Cubic NbMoCo4 from first principles

The starting structure is that of NbCo2 (Fd-3m), with half of the Nb replaced by Mo in one ordered arrangement.

How was it computed?
The geometry is from PBEsol (VASP, 450 eV cutoff) under symmetry constraints. Single-point runs followed with MS2 (VASP). Values from the machine-learned potential SevenNet-0 follow a separate relaxation.

Computing times, on virtual CPUs of a shared server
Method | k-points | One run
PBEsol (VASP) | 10×10×10 | 59 s on 1 CPU
MS2 (VASP) | 10×10×10 | 3.7 min on 2 CPUs
SevenNet-0 | n/a | under 1 s on 1 CPU
One run is the wall time to compute the 6-atom cell from scratch, at fixed geometry with those k-points, plus any analysis of its bands, orbitals and charges, which differs between methods.

The density of states is a broadened average over interpolated bands, and can be 20% or more from the value at the Fermi level itself. The properties listed below are for a state with no moment on Co.

Where are the atoms?
The crystal is cubic (F-43m). Its primitive cell in extended XYZ format, in Å:
6
Lattice="-2.3268 -2.3268 3.2906 0 -4.6536 0 2.3268 -2.3268 3.2906" pbc="T T T"
Co 0 -5.815 2.47
Co 1.161 -4.654 4.112
Co -1.161 -4.654 4.112
Co 0 -3.492 2.47
Nb 0 0 0
Mo 0 -6.98 4.936

What does the calculation predict?
Property | PBEsol | SevenNet-0 | MS2
Formation energy (eV/atom) | −0.094 | −0.153 | n/a
Volume per atom (Å³) | 11.88 | 12.48 | n/a
Bulk modulus (GPa) | 279 | 218 | n/a
Density of states at E_F (states/eV per atom) | 1.80 | n/a | 1.58
Shear modulus (GPa) | 121 | 58 | n/a
Highest phonon at Γ (cm⁻¹) | 391 | 357 | n/a

It has no band gap in PBEsol, and the states at the Fermi level are mainly Co d.

What is known of its stability?
At 0 K, PBEsol finds it unstable, with imaginary vibration at the zone centre (down to 78i cm⁻¹).